Relaxed structures: ScSbSe2Te

A second layer was laid on a sheet of ScSbSe2Te, in different stackings. The atoms and the in-plane lattice relaxed, and the threefold axis kept the layers from sliding.

A sheet of ScSbSe2Te, relaxed in PBE+D3(BJ) (GPAW):
5
Lattice="3.9843 0 0 -1.9921 3.4505 0 0 0 19.8062" pbc="T T F"
Te 0 0 6.52
Sc 0 2.3 8.144
Se 1.992 1.15 9.792
Sb 0 0 11.743
Se 0 2.3 13.287

A sheet of ScSbSe2Te, two layers, parallel, Te over Sb, relaxed in PBE+D3(BJ) (GPAW):
10
Lattice="3.9791 0 0 -1.9896 3.446 0 0 0 29.3264" pbc="T T F"
Te 1.99 1.149 6.363
Sc 0 0 7.998
Se 0 2.297 9.636
Sb 1.99 1.149 11.601
Se 0 0 13.146
Te 1.99 1.149 16.181
Sc 0 0 17.811
Se 0 2.297 19.449
Sb 1.99 1.149 21.404
Se 0 0 22.946

A sheet of ScSbSe2Te, two layers, parallel, Te over Se, relaxed in PBE+D3(BJ) (GPAW):
10
Lattice="3.9785 0 0 -1.9893 3.4455 0 0 0 30.0264" pbc="T T F"
Te 1.989 1.149 6.422
Sc 0 0 8.055
Se 0 2.297 9.696
Sb 1.989 1.149 11.657
Se 0 0 13.206
Te 0 0 16.822
Sc 0 2.297 18.449
Se 1.989 1.149 20.091
Sb 0 0 22.047
Se 0 2.297 23.591

A sheet of ScSbSe2Te, two layers, parallel, Te over a deeper Se, relaxed in PBE+D3(BJ) (GPAW):
10
Lattice="3.9819 0 0 -1.991 3.4485 0 0 0 29.3264" pbc="T T F"
Te 1.991 1.149 6.464
Sc 0 0 8.098
Se 0 2.299 9.735
Sb 1.991 1.149 11.697
Se 0 0 13.239
Te 0 2.299 16.086
Sc 1.991 1.149 17.718
Se 0 0 19.348
Sb 0 2.299 21.306
Se 1.991 1.149 22.845

A sheet of ScSbSe2Te, two layers, turned 180°, Te over Se, relaxed in PBE+D3(BJ) (GPAW):
10
Lattice="3.9787 0 0 -1.9894 3.4457 0 0 0 30.0264" pbc="T T F"
Te 1.989 1.149 6.425
Sc 0 0 8.057
Se 0 2.297 9.699
Sb 1.989 1.149 11.659
Se 0 0 13.208
Te 0 0 16.82
Sc 1.989 1.149 18.446
Se 0 2.297 20.088
Sb 0 0 22.045
Se 1.989 1.149 23.588
